Relaxed structures: ZrSSe

In ZrSSe, one Se atom in 8 was replaced by Cl, Sb or I. All runs used one cell of 24 atoms, in which the atoms and the lattice relaxed.

Cl substituting for Se in ZrSSe (P-6m2), 1 in 8, relaxed in PBE+D3(BJ) (VASP):
{"group": "P3m1", "cell": {"a": 7.169, "c": 12.278}, "sites": [["Cl", "1a", 0, 0, 0.3672], ["S", "1b", "1/3", "2/3", 0.1257], ["S", "1b", "1/3", "2/3", 0.8721], ["S", "3d", 0.3323, 0.1661, 0.8732], ["S", "3d", 0.3337, 0.1668, 0.1269], ["Se", "1a", 0, 0, 0.6356], ["Se", "3d", 0.5004, 0.0009, 0.6394], ["Se", "3d", 0.5013, 0.0026, 0.3598], ["Zr", "1a", 0, 0, 0.0013], ["Zr", "1b", "1/3", "2/3", 0.4957], ["Zr", "3d", 0.0001, 0.5001, 0.9992], ["Zr", "3d", 0.3387, 0.1693, 0.5024]]}

Sb substituting for Se in ZrSSe (P-6m2), 1 in 8, relaxed in PBE+D3(BJ) (VASP):
{"group": "P3m1", "cell": {"a": 7.156, "c": 12.174}, "sites": [["S", "1b", "1/3", "2/3", 0.1349], ["S", "1b", "1/3", "2/3", 0.8784], ["S", "3d", 0.3223, 0.1611, 0.128], ["S", "3d", 0.3427, 0.1713, 0.8742], ["Sb", "1a", 0, 0, 0.3115], ["Se", "1a", 0, 0, 0.6354], ["Se", "3d", 0.0005, 0.5003, 0.3596], ["Se", "3d", 0.001, 0.5005, 0.6437], ["Zr", "1a", 0, 0, 0.9817], ["Zr", "1b", "1/3", "2/3", 0.4973], ["Zr", "3d", 0.0017, 0.5009, 0.0082], ["Zr", "3d", 0.3406, 0.1703, 0.5067]]}

I substituting for Se in ZrSSe (P-6m2), 1 in 8, relaxed in PBE+D3(BJ) (VASP):
{"group": "P3m1", "cell": {"a": 7.205, "c": 12.459}, "sites": [["I", "1a", 0, 0, 0.3458], ["S", "1b", "1/3", "2/3", 0.1253], ["S", "1b", "1/3", "2/3", 0.8754], ["S", "3d", 0.329, 0.1645, 0.1196], ["S", "3d", 0.3392, 0.1696, 0.8708], ["Se", "1a", 0, 0, 0.6359], ["Se", "3d", 0.0026, 0.5013, 0.6432], ["Se", "3d", 0.5019, 0.0039, 0.3676], ["Zr", "1a", 0, 0, 0.982], ["Zr", "1b", "1/3", "2/3", 0.4994], ["Zr", "3d", 0.0006, 0.5003, 0.0009], ["Zr", "3d", 0.3421, 0.171, 0.5098]]}
